Tetragonal Cs2MoCl4IBr from first principles

This crystal was built from Cs2IrCl4Br2 (I4/mmm) by replacing 50% of the Br by I in an ordered pattern, then replacing Ir by Mo.

Method
Structure relaxed by r2SCAN in the program VASP. Relaxed separately: PBEsol (VASP) and the machine-learned potential MACE-MPA-0.

Computing times, on virtual CPUs of a shared Intel Xeon server
Method | k-points | One run
r2SCAN (VASP) | 6×6×6 | not given
r2SCAN (GPAW) | 6×6×6 | 7.1 min on 8 CPUs
PBEsol (VASP) | 6×6×6 | not given
MACE-MPA-0 | n/a | under 1 s on 1 CPU
PBEsol+DMFT (w2dynamics) | 6×6×6 | not given
One run is the wall time to compute the 9-atom cell from scratch, at fixed geometry with those k-points, plus any analysis of its bands, orbitals and charges, which differs between methods. DMFT's k-points and times are for primitive cells, which can have fewer atoms, and one run covers its bands and all the iterations of its loop.

r2SCAN often misses the gap of magnetic compounds like this one. The formation energy's elemental references include the Br2 molecule and the I2 molecule. Bulk Cs2MoCl4IBr was computed with parallel spins. At its relaxed geometry under PBEsol, one antiparallel start ends about 50 meV per magnetic atom higher, and no other order was tried.

Structure
data_Cs2MoCl4IBr
_symmetry_space_group_name_H-M 'I4mm'
_symmetry_Int_Tables_number 107
_cell_length_a 7.746
_cell_length_b 7.746
_cell_length_c 10.098
_cell_angle_alpha 90
_cell_angle_beta 90
_cell_angle_gamma 90
loop_
_atom_site_label
_atom_site_fract_x
_atom_site_fract_y
_atom_site_fract_z
Cl1 0.2811 0.2811 0.4984
I1 0 0 0.2715
Br1 0 0 0.7446
Cs1 0 0.5 0.2462
Mo1 0 0 0.9979

Properties
Property | Method and value
Formation energy (eV/atom) | r2SCAN gives −1.595, PBEsol gives −1.388, MACE-MPA-0 gives −1.440
Spin moment per atom (μB) | r2SCAN gives 0.22, PBEsol gives 0.22
Volume per atom (Å³) | r2SCAN gives 33.66, PBEsol gives 31.97, MACE-MPA-0 gives 38.05
Bulk modulus (GPa) | MACE-MPA-0 gives 6

It has no band gap in r2SCAN, and the states at the Fermi level are mainly Mo d. The hybrid HSE06 in the program VASP has no result, as it failed a test of convergence. Dynamical mean-field theory (PBEsol+DMFT in w2dynamics; U = 3.7 eV and J = 0.53 eV on Mo d; a static U of 3 eV on Br p and 4 eV on Cl p and 3 eV on I p) describes the paramagnet at 600 K. Such results depend on U and J, and some true Mott insulators stay metals. The paramagnet is a bad metal, in which d electrons of Mo scatter too strongly to form quasiparticles, so it has no mass enhancement. It has unscreened d moments of up to 1.9 μB.

Stability
At 0 K, MACE-MPA-0 finds a vibration that is very soft or unstable.